Relaxed structures from a DFT study of Au on Ga's site in ZnInGaO4 (R3m); ordered model, neutral

They can include metastable forms, forms that only their symmetry keeps from distorting, and reference structures, such as a clean host or a free molecule. Many lattices were held, and may come from another functional.

A supercell with the defect (1 Au, 8 Ga, 9 In, 36 O and 9 Zn atoms), relaxed in r2SCAN:
63
Lattice="-4.9757 -8.6182 0 -9.9514 0 0 3.3171 -3.8303 -8.603" pbc="T T T"
Zn -1.666 -6.708 -8.498
O -1.589 -10.536 -8.076
O -3.456 -7.743 -8.098
O 0.028 -7.692 -8.084
O -4.943 -4.728 -8.077
O -1.672 -4.749 -8.084
O -8.253 -10.511 -8.05
O -4.983 -10.543 -8.046
O -6.645 -7.663 -8.046
O 1.673 -4.78 -8.043
O -1.525 -6.628 -6.183
Ga -11.496 -10.566 -6.064
Ga -4.979 -10.565 -6.075
Ga -8.254 -10.513 -6.068
O -3.224 -9.818 -6.111
O -9.902 -9.569 -6.088
O -6.614 -9.566 -6.071
Au -3.607 -7.832 -6.097
Ga -6.661 -7.651 -6.076
Ga -9.941 -7.65 -6.089
O -8.294 -6.695 -6.087
O -5.134 -6.506 -6.113
Ga -8.282 -4.784 -6.072
Ga -1.642 -4.787 -6.089
Ga -4.944 -4.677 -6.064
O -6.619 -3.825 -6.094
O -3.284 -3.794 -6.088
O 0.009 -3.839 -6.087
O -9.953 -7.68 -4.121
O -6.634 -7.658 -4.122
O -3.426 -7.727 -4.113
O -8.272 -4.778 -4.121
O -1.675 -4.782 -4.12
O -4.956 -4.746 -4.087
O -6.587 -1.923 -4.087
O -3.314 -1.915 -4.098
O 0.004 -1.92 -4.122
In -6.629 -9.575 -3.054
In -11.605 -6.702 -3.11
In -8.301 -6.704 -3.067
In -9.955 -3.84 -3.067
In -13.268 -9.614 -3.021
In -9.941 -9.581 -3.003
In -5.006 -6.686 -3.022
In -6.619 -3.824 -3.015
In -3.315 -3.82 -3.003
O -11.632 -8.587 -2.02
O -8.278 -8.607 -1.983
O -4.981 -8.623 -1.987
O -6.647 -5.75 -1.98
O -3.299 -5.783 -2.02
O -9.949 -5.746 -2.006
O -8.301 -2.884 -1.98
O -1.64 -2.868 -1.983
O -4.981 -2.877 -1.901
Zn -11.591 -8.571 -0.045
Zn -4.964 -8.612 -0.021
Zn -6.607 -5.857 -0.022
Zn -13.218 -5.753 -0.045
Zn -9.926 -5.731 -0.037
Zn -1.664 -2.864 -0.013
Zn -8.374 -2.795 -0.022
Zn -3.313 -0.01 -0.014

A supercell with the defect (1 Au, 24 Ga, 25 In, 100 O and 25 Zn atoms), relaxed in r2SCAN:
175
Lattice="-8.2929 -4.7879 8.603 0 9.5758 8.603 -8.2929 4.7879 -8.603" pbc="T T T"
Ga -9.938 3.838 -6.064
Ga -6.629 3.843 -6.06
O -8.285 4.792 -6.083
Ga -8.279 6.702 -6.06
O -9.936 3.839 -4.104
O -6.635 3.845 -4.101
O -8.28 6.695 -4.101
In -6.629 1.914 -3.051
In -3.316 1.906 -3.056
In -9.95 7.666 -3.051
In -8.3 10.539 -3.056
In -13.265 1.917 -3.037
In -9.948 1.92 -3.039
In -11.604 4.788 -3.039
In -8.288 4.79 -3.006
In -4.984 4.788 -3.007
In -6.638 7.653 -3.007
O -11.604 2.876 -1.974
O -8.283 2.859 -1.97
O -4.967 2.856 -1.994
O -9.959 5.761 -1.97
O -8.302 8.634 -1.994
O -6.648 5.737 -1.91
Zn -13.268 0.006 -0.005
Zn -8.27 2.747 -0.012
Zn -4.935 2.848 -0.027
Zn -14.922 2.87 -0.004
Zn -11.611 2.872 -0.005
Zn -10.048 5.828 -0.012
Zn -8.294 8.666 -0.027
Zn -6.638 5.743 0.102
O -6.568 1.87 0.534
O -8.437 4.704 0.51
O -4.946 4.744 0.519
O -9.957 7.741 0.534
O -6.657 7.708 0.519
O -13.268 1.916 0.565
O -9.975 1.889 0.564
O -3.281 1.897 0.558
O -11.644 4.781 0.564
O -8.291 10.573 0.558
O -6.489 5.829 2.401
Ga -11.618 -0.969 2.536
Ga -8.285 -0.969 2.527
Ga -4.951 -0.978 2.53
O -13.266 0.003 2.519
O -9.955 -0.035 2.519
O -6.606 -0.047 2.515
O -3.306 -0.007 2.524
Ga -6.527 1.847 2.529
Ga -13.272 1.913 2.543
Ga -9.969 1.873 2.532
Ga -3.284 1.908 2.53
O -8.21 2.622 2.47
O -14.923 2.874 2.519
O -11.618 2.868 2.53
O -4.932 2.865 2.515
O -1.637 2.872 2.527
Au -8.576 4.625 2.512
Ga -14.941 4.786 2.536
Ga -11.656 4.794 2.532
Ga -4.959 4.793 2.508
Ga -1.654 4.785 2.525
O -3.297 5.741 2.507
O -13.301 5.76 2.519
O -10.126 5.943 2.47
Ga -13.275 7.673 2.527
Ga -6.622 7.673 2.508
Ga -3.327 7.655 2.52
Ga -9.957 7.788 2.529
O -4.969 8.638 2.507
O -11.637 8.667 2.515
O -8.277 8.66 2.515
Ga -4.976 10.539 2.525
Ga -11.615 10.565 2.53
Ga -8.283 10.565 2.53
O -9.951 11.504 2.524
O -6.625 11.51 2.527
O -11.622 -0.961 4.488
O -8.285 -0.962 4.481
O -4.959 -0.964 4.491
O -13.285 1.906 4.504
O -9.954 1.907 4.482
O -6.606 1.896 4.499
O -3.304 1.908 4.487
O -8.404 4.723 4.503
O -14.936 4.78 4.488
O -11.618 4.79 4.482
O -4.988 4.775 4.476
O -1.663 4.789 4.48
O -13.268 7.669 4.481
O -9.954 7.694 4.499
O -6.651 7.657 4.476
O -3.321 7.658 4.473
O -8.292 10.548 4.487
O -4.977 10.529 4.48
O -11.607 10.551 4.491
In -9.957 -0.016 5.548
In -13.285 5.749 5.548
In -6.64 5.742 5.512
In -3.325 5.744 5.542
In -4.98 8.612 5.542
In -8.291 -2.878 5.555
In -6.623 -0.013 5.561
In -8.3 2.826 5.593
In -11.615 2.87 5.552
In -4.972 2.869 5.554
In -9.995 5.762 5.594
In -14.93 8.622 5.555
In -11.615 8.635 5.561
In -8.294 8.623 5.554
In -1.662 8.616 5.553
O -9.949 -1.926 6.614
O -6.633 -1.92 6.624
O -8.295 0.929 6.626
O -11.6 0.956 6.616
O -4.971 0.958 6.629
O -13.264 3.84 6.616
O -9.965 3.823 6.629
O -6.658 3.842 6.599
O -3.327 3.836 6.611
O -14.935 6.71 6.614
O -11.635 6.715 6.626
O -8.294 6.676 6.599
O -4.988 6.696 6.601
O -1.667 6.704 6.612
O -13.272 9.58 6.624
O -9.949 9.58 6.629
O -6.634 9.564 6.611
O -3.32 9.568 6.612
Zn -8.285 -4.783 8.594
Zn -9.932 -1.922 8.586
Zn -11.605 0.949 8.589
Zn -8.297 0.95 8.601
Zn -4.999 0.964 8.597
Zn -13.273 3.839 8.589
Zn -9.963 3.824 8.6
Zn -6.641 3.837 8.58
Zn -3.336 3.869 8.58
Zn -14.923 6.723 8.586
Zn -11.618 6.703 8.601
Zn -8.29 6.694 8.58
Zn -4.979 6.701 8.571
Zn -1.658 6.721 8.584
Zn -6.61 9.54 8.58
Zn -9.957 9.552 8.597
Zn -3.301 9.567 8.584
O -8.292 2.87 9.15
O -9.953 5.747 9.15
O -8.282 -2.874 9.167
O -9.946 -0.012 9.156
O -6.643 -0.005 9.164
O -11.622 2.865 9.154
O -4.979 2.884 9.155
O -6.632 5.747 9.154
O -13.276 5.756 9.156
O -3.317 5.775 9.156
O -14.923 8.628 9.167
O -11.619 8.613 9.164
O -8.284 8.61 9.155
O -4.95 8.604 9.156
O -1.646 8.626 9.166
O -8.297 0.962 11.116
Ga -8.298 2.875 11.125
O -9.957 3.827 11.099
O -6.642 3.833 11.112
Ga -9.952 5.74 11.125
Ga -6.638 5.743 11.13
O -11.608 6.697 11.116
O -8.294 6.694 11.112
O -4.984 6.698 11.123
O -8.297 2.878 13.079
O -9.949 5.739 13.079
O -6.632 5.746 13.086
O -8.296 4.786 15.223

A supercell with the defect (1 Au, 8 Ga, 9 In, 36 O and 9 Zn atoms), relaxed in HSE06:
63
Lattice="-4.9688 -8.6062 0 -9.9376 0 0 3.3125 -3.825 -8.6122" pbc="T T T"
Zn -1.669 -6.7 -8.513
O -1.602 -10.524 -8.077
O -3.458 -7.734 -8.076
O 0.017 -7.685 -8.083
O -4.947 -4.731 -8.077
O -1.679 -4.747 -8.083
O -8.253 -10.501 -8.049
O -4.982 -10.531 -8.043
O -6.643 -7.653 -8.043
O 1.663 -4.777 -8.04
O -1.522 -6.616 -6.172
Ga -11.494 -10.553 -6.066
Ga -4.978 -10.556 -6.075
Ga -8.252 -10.502 -6.069
O -3.228 -9.794 -6.102
O -9.9 -9.56 -6.084
O -6.613 -9.556 -6.071
Au -3.603 -7.82 -6.094
Ga -9.935 -7.64 -6.088
Ga -6.661 -7.64 -6.075
O -8.29 -6.689 -6.084
O -5.124 -6.506 -6.102
Ga -8.279 -4.78 -6.072
Ga -1.646 -4.784 -6.088
Ga -4.947 -4.679 -6.067
O -6.615 -3.821 -6.09
O -3.291 -3.794 -6.085
O 0 -3.836 -6.084
O -9.947 -7.672 -4.116
O -6.635 -7.651 -4.121
O -3.434 -7.722 -4.125
O -8.271 -4.775 -4.121
O -1.679 -4.779 -4.116
O -4.959 -4.745 -4.085
O -6.588 -1.924 -4.085
O -3.317 -1.916 -4.098
O -0.005 -1.921 -4.121
In -6.628 -9.565 -3.06
In -11.595 -6.695 -3.112
In -8.298 -6.698 -3.07
In -9.949 -3.838 -3.07
In -13.258 -9.603 -3.03
In -9.936 -9.572 -3.012
In -5.007 -6.682 -3.031
In -6.618 -3.822 -3.024
In -3.319 -3.819 -3.012
O -11.626 -8.578 -2.032
O -8.276 -8.599 -1.993
O -4.982 -8.614 -1.999
O -3.304 -5.779 -2.032
O -9.942 -5.74 -2.013
O -6.645 -5.745 -1.992
O -8.297 -2.883 -1.991
O -1.648 -2.868 -1.993
O -4.981 -2.876 -1.916
Zn -11.586 -8.566 -0.049
Zn -4.966 -8.603 -0.025
Zn -6.611 -5.845 -0.028
Zn -13.213 -5.749 -0.049
Zn -9.922 -5.727 -0.035
Zn -1.671 -2.864 -0.016
Zn -8.367 -2.802 -0.027
Zn -3.317 -0.013 -0.016

A supercell with the defect (1 Au, 8 Ga, 9 In, 36 O and 9 Zn atoms), relaxed in PBEsol:
63
Lattice="-4.9748 -8.6167 0 -9.9497 0 0 3.3166 -3.8296 -8.5971" pbc="T T T"
Zn -1.677 -6.71 -8.493
O -1.6 -10.537 -8.072
O -3.459 -7.742 -8.081
O 0.019 -7.693 -8.078
O -1.679 -4.751 -8.078
O -4.952 -4.731 -8.072
O -8.262 -10.513 -8.045
O -4.991 -10.544 -8.04
O -6.652 -7.665 -8.041
O 1.665 -4.782 -8.037
O -1.543 -6.635 -6.183
Ga -11.505 -10.566 -6.058
Ga -4.984 -10.563 -6.068
Ga -8.262 -10.515 -6.062
O -3.231 -9.812 -6.105
O -9.91 -9.571 -6.082
O -6.623 -9.569 -6.065
Au -3.599 -7.825 -6.086
Ga -6.664 -7.653 -6.069
Ga -9.948 -7.65 -6.083
O -8.3 -6.698 -6.081
O -5.134 -6.511 -6.108
Ga -8.289 -4.787 -6.065
Ga -1.649 -4.791 -6.083
Ga -4.952 -4.682 -6.059
O -6.626 -3.827 -6.087
O -3.293 -3.798 -6.083
O 0 -3.841 -6.081
O -9.962 -7.681 -4.114
O -6.642 -7.66 -4.115
O -3.432 -7.728 -4.108
O -8.28 -4.781 -4.114
O -4.964 -4.751 -4.079
O -1.683 -4.787 -4.113
O -6.596 -1.925 -4.079
O -3.324 -1.919 -4.09
O -0.005 -1.923 -4.114
In -11.611 -6.704 -3.099
In -8.309 -6.706 -3.061
In -9.962 -3.843 -3.06
In -13.274 -9.616 -3.016
In -9.948 -9.583 -2.998
In -6.637 -9.577 -3.049
In -5.014 -6.689 -3.017
In -6.627 -3.827 -3.01
In -3.323 -3.824 -2.998
O -11.639 -8.589 -2.014
O -8.286 -8.609 -1.979
O -4.988 -8.625 -1.984
O -6.655 -5.752 -1.975
O -3.308 -5.785 -2.014
O -9.956 -5.748 -2
O -8.308 -2.889 -1.974
O -1.649 -2.872 -1.978
O -4.989 -2.88 -1.897
Zn -11.597 -8.574 -0.042
Zn -4.972 -8.614 -0.02
Zn -6.616 -5.854 -0.019
Zn -13.226 -5.754 -0.042
Zn -9.934 -5.734 -0.033
Zn -1.672 -2.867 -0.011
Zn -8.378 -2.801 -0.018
Zn -3.32 -0.012 -0.011
